Relaxed structures: NiFe

Shear strain was applied to NiFe between [001] and [110]. The strain is the decrease of the right angle between them, in hundredths of a radian. Indices refer to the conventional cell of the ordered crystal (P4/mmm). On the cubic axes of the simpler crystal in which Fe and Ni aren't told apart, [001] is of the type <100> and [110] is of the type <100>. Only the atoms relaxed in the strained cells.

NiFe (P4/mmm), spin-polarized, relaxed in PBE (VASP):
{"group": "P4/mmm", "cell": {"a": 2.468, "c": 11.151}, "sites": [["Fe", "1a", 0, 0, 0], ["Fe", "2h", 0.5, 0.5, 0.1761], ["Ni", "1d", 0.5, 0.5, 0.5], ["Ni", "2g", 0, 0, 0.3398]]}

NiFe (P4/mmm), +2.25% shear strain between [001] and [110], spin-polarized, relaxed in PBE (VASP):
{"group": "C2/m", "cell": {"a": 3.49, "b": 3.49, "c": 11.152, "beta": 91.29}, "sites": [["Fe", "2a", 0, 0, 0], ["Fe", "4i", 0.007, 0.5, 0.824], ["Ni", "2d", 0, 0.5, 0.5], ["Ni", "4i", 0.0044, 0, 0.6602]]}

NiFe (P4/mmm), +4.5% shear strain between [001] and [110], spin-polarized, relaxed in PBE (VASP):
{"group": "C2/m", "cell": {"a": 3.49, "b": 3.49, "c": 11.154, "beta": 92.58}, "sites": [["Fe", "2a", 0, 0, 0], ["Fe", "4i", 0.0137, 0.5, 0.824], ["Ni", "2d", 0, 0.5, 0.5], ["Ni", "4i", 0.0086, 0, 0.6602]]}

NiFe (P4/mmm), +6.75% shear strain between [001] and [110], spin-polarized, relaxed in PBE (VASP):
{"group": "C2/m", "cell": {"a": 3.492, "b": 3.49, "c": 11.158, "beta": 93.87}, "sites": [["Fe", "2a", 0, 0, 0], ["Fe", "4i", 0.0198, 0.5, 0.8241], ["Ni", "2d", 0, 0.5, 0.5], ["Ni", "4i", 0.0125, 0, 0.6602]]}
